Relaxed structures: CaSnN2

In CaSnN2, every Sn atom was replaced by Ti, Hf or Pb. Each began in the structure of CaSnN2, and the atoms and the lattice relaxed within its symmetry.

CaTiN2 (I-42d), relaxed in r2SCAN:
{"group": "I-42d", "cell": {"a": 5.378, "c": 7.91}, "sites": [["Ca", "4a", 0, 0, 0], ["N", "8d", 0.1776, 0.75, 0.625], ["Ti", "4b", 0, 0, 0.5]]}

CaPbN2 (I-42d), relaxed in PBEsol:
{"group": "I-42d", "cell": {"a": 5.729, "c": 8.323}, "sites": [["Ca", "4a", 0, 0, 0], ["N", "8d", 0.2244, 0.75, 0.625], ["Pb", "4b", 0, 0, 0.5]]}

CaTiN2 (I-42d), held on the lattice of CaSnN2, relaxed in r2SCAN:
{"group": "I-42d", "cell": {"a": 5.647, "c": 7.919}, "sites": [["Ca", "4a", 0, 0, 0], ["N", "8d", 0.1671, 0.75, 0.625], ["Ti", "4b", 0, 0, 0.5]]}

CaTiN2 (I-42d), held on the lattice of CaSnN2, relaxed in PBEsol:
{"group": "I-42d", "cell": {"a": 5.642, "c": 7.817}, "sites": [["Ca", "4a", 0, 0, 0], ["N", "8d", 0.1681, 0.75, 0.625], ["Ti", "4b", 0, 0, 0.5]]}
